CdZn3S2Se2 (P3m1)

CdZn3S2Se2 was modelled from MgZn3S2Se2 (P3m1; itself made from ZnS by substitution) by replacing Mg by Cd.

Method
We optimised the atoms and lattice with plane-wave PBE in our DFT code, keeping the symmetry. We then ran the hybrid HSE06@PBE (GPAW) on the result. For comparison we relaxed it with the machine-learned potential PET-OMAD-S.

Computing times, on virtual CPUs of a shared Intel Xeon (Granite Rapids) server
Method | k-points | One run
PBE (our DFT code) | 7×7×2 | 56 s on 1 CPU
r2SCAN (our DFT code) | 7×7×2 | 31 s on 1 CPU
HSE06@PBE (GPAW) | 4×4×1 | not given
PET-OMAD-S | n/a | under 1 s on 1 CPU
One run is the wall time to compute the 8-atom cell from scratch, at fixed geometry with those k-points, plus any analysis of its bands, orbitals and charges, which differs between methods.

The formation energy's elemental references include the S8 molecule.

Structure
The crystal is trigonal (P3m1). Its primitive cell in JSON:
{"lattice_angstrom": [[0.0, 3.477, 2.0074], [0.0, -3.477, 2.0074], [13.3157, 0.0, 0.0]], "species": ["Cd", "S", "S", "Zn", "Zn", "Zn", "Se", "Se"], "fractional": [[0.0, 0.0, 0.5145], [0.6667, 0.3333, 0.9374], [0.0, 0.0, 0.7058], [0.6667, 0.3333, 0.7599], [0.3333, 0.6667, 0.2402], [0.0, 0.0, 0.9902], [0.3333, 0.6667, 0.4257], [0.0, 0.0, 0.1765]]}

Stability
At 0 K, PBE finds no imaginary vibration at the zone centre.

Properties
Property | Method and value
Band gap (eV) | PBE gives 0.72, HSE06@PBE gives 1.59
Formation energy (eV/atom) | PBE gives −0.693, PET-OMAD-S gives −0.674
Volume per atom (Å³) | PBE gives 23.24, PET-OMAD-S gives 22.08
Bulk modulus (GPa) | PBE gives 57, PET-OMAD-S gives 64
Harmonic-mean electron mass (m_e) | PBE gives 0.109
Harmonic-mean hole mass (m_e) | PBE gives 0.34

In PBE the gap is direct; the valence edge is mainly Se p. Local-orbital vdW-DF2 in the program SIESTA disagrees on the formation energy, giving −0.896 eV/atom.